Crystal record: Zr3Cu2Pd2Si2 (Amm2)

Zr3Cu2Pd2Si2 was derived from Zr3Cu4Si2 (P-62m) by replacing 50% of the Cu by Pd in an ordered pattern.

Method
Structure relaxed by PBEsol in the program GPAW. Also run on that structure: r2SCAN (Quantum ESPRESSO). Relaxed separately: the machine-learned potential SevenNet-l3i5.

Computing times, on virtual CPUs of a shared server
Method | k-points | One run
PBEsol (GPAW) | 6×6×8 | 3.4 min on 8 CPUs
r2SCAN (Quantum ESPRESSO) | 6×6×8 | not given
SevenNet-l3i5 | n/a | under 1 s on 1 CPU
One run is the wall time to compute the 9-atom cell from scratch, at fixed geometry with those k-points, plus any analysis of its bands, orbitals and charges, which differs between methods.

The density of states is a broadened average over interpolated bands, and can be 20% or more from the value at the Fermi level itself.

Properties
Method | Formation energy (eV/atom) | Volume per atom (Å³) | Bulk modulus (GPa) | Density of states within 0.4 eV of E_F (states/eV per atom)
PBEsol | −0.777 | 15.76 | n/a | 0.47
SevenNet-l3i5 | −0.723 | 16.38 | 142 | n/a
r2SCAN | n/a | n/a | n/a | 0.42

It has no band gap in PBEsol, and the states at the Fermi level are mainly Zr d and Pd d.

Stability
At 0 K, SevenNet-l3i5 finds no imaginary vibration in a supercell of 72 atoms. Its PBEsol energy of mixing from Zr3Cu4Si2 and Zr3Pd4Si2 in the P31m structure is −41 meV/atom.

Structure
data_Zr3Cu2Pd2Si2
_symmetry_space_group_name_H-M 'Amm2'
_symmetry_Int_Tables_number 38
_cell_length_a 3.849
_cell_length_b 11.335
_cell_length_c 6.505
_cell_angle_alpha 90
_cell_angle_beta 90
_cell_angle_gamma 90
loop_
_atom_site_label
_atom_site_fract_x
_atom_site_fract_y
_atom_site_fract_z
Si1 0.5 0.1642 0.4964
Cu1 0 0 0.0108
Pd1 0.5 0.3718 0.3733
Cu2 0.5 0 0.2533
Zr1 0 0.2019 0.2008
Zr2 0 0 0.5951